KTlIn2F4 (Pm)

This crystal was built from KTl3F4 (Pm) by replacing 66.7% of the Tl by In in an ordered pattern.

Our DFT code relaxed the cell in r2SCAN, with our DFT code's soft PAW datasets, plane waves to 500 eV, Gaussian smearing of 0.02 eV. That geometry also served for the hybrid HSE06 (VASP). A copy was also relaxed with PBEsol (our DFT code).

Computing times, on virtual CPUs of a shared AMD EPYC server
Method | k-points | One run
r2SCAN (our DFT code) | 4×5×4 | 48 s on 1 CPU
PBEsol (our DFT code) | 4×5×4 | 26 s on 1 CPU
MS0 (VASP) | 4×5×4 | not given
HSE06 (VASP) | 3×3×2 | not given
HISS+SOC (our DFT code) | 3×3×2 | 2.8 min on 2 CPUs
One run is the wall time to compute the 8-atom cell from scratch, at fixed geometry with those k-points, plus any analysis of its bands, orbitals and charges, which differs between methods.

Spin-orbit coupling is left out of the properties listed below, though the crystal holds Tl.

{"space_group": "Pm (No. 6)", "abc_angstrom": [5.785, 4.697, 5.84], "angles": [90, 93.46, 90], "sites": [["F", "1a", 0.5258, 0, 0.0498], ["F", "1a", 0.1036, 0, 0.4666], ["F", "1b", 0.8321, 0.5, 0.1688], ["F", "1b", 0.3186, 0.5, 0.28], ["K", "1a", 0.0228, 0, 0.0278], ["Tl", "1a", 0.5465, 0, 0.4921], ["In", "1b", 0.0264, 0.5, 0.5288], ["In", "1b", 0.5035, 0.5, 0.9483]]}

Property | Method and value
Band gap (eV) | r2SCAN gives 1.13, HSE06 gives 1.38, PBEsol gives 0.82
Formation energy (eV/atom) | r2SCAN gives −2.134, PBEsol gives −1.916
Volume per atom (Å³) | r2SCAN gives 19.80, PBEsol gives 19.39
Bulk modulus (GPa) | PBEsol gives 22
Harmonic-mean electron mass (m_e) | r2SCAN gives 0.537, PBEsol gives 0.494
Harmonic-mean hole mass (m_e) | r2SCAN gives 0.33, PBEsol gives 0.31

In r2SCAN the gap is indirect; the valence edge is mainly In s and In p; the conduction edge is mainly In p and Tl p.

At 0 K, r2SCAN finds no imaginary vibration at the zone centre, though PBEsol finds a vibration that is very soft or unstable.